HfIr3CoRh2As4 (Pm)

HfIr3CoRh2As4 was derived from HfIr3Rh3As4 (Pm; itself made from ScRh6P4 by substitution) by replacing 33.3% of the Rh by Co in an ordered pattern.

How was it computed?
We optimised the atoms and lattice with plane-wave PBE in VASP, keeping the symmetry.

Computing times, on virtual CPUs of a shared server
Method | k-points | One run
PBE (VASP) | 5×9×5 | 2.2 min on 6 CPUs
r2SCAN (VASP) | 5×9×5 | 9.4 min on 6 CPUs
One run is the wall time to compute the 11-atom cell from scratch, at fixed geometry with those k-points, plus any analysis of its bands, orbitals and charges, which differs between methods.

The density of states is a broadened average over interpolated bands, and can be 20% or more from the value at the Fermi level itself. The properties listed below are for a state with no moment on Co.

What does the calculation predict?
Formation energy (eV/atom): PBE gives −0.324
Volume per atom (Å³): PBE gives 15.46
Density of states within 0.4 eV of E_F (states/eV per atom): PBE gives 0.56

It has no band gap in PBE, and the states at the Fermi level are mainly Ir d, Co d and Rh d. The machine-learned potential SevenNet-l3i5 has no result, as it relaxes the crystal to another structure.

What is known of its stability?
Its PBE energy of mixing from HfIr3Rh3As4 and HfIr3Co3As4 in the Amm2 structure is +7 meV/atom.

Where are the atoms?
The crystal is monoclinic (Pm). Its primitive cell in JSON:
{"lattice_angstrom": [[7.2668, 0.0427, 0.0], [0.0, 0.0, -3.7168], [-3.5959, 6.2771, 0.0]], "species": ["As", "As", "As", "As", "Co", "Rh", "Rh", "Hf", "Ir", "Ir", "Ir"], "fractional": [[0.6756, 0.0, 0.3407], [0.1882, 0.5, 0.3927], [0.6264, 0.5, 0.8108], [0.188, 0.5, 0.7979], [0.0628, 0.0, 0.5197], [0.4651, 0.0, 0.5295], [0.8173, 0.5, 0.6217], [0.0164, 0.0, 0.0169], [0.46, 0.0, 0.9336], [0.3555, 0.5, 0.1793], [0.8114, 0.5, 0.1905]]}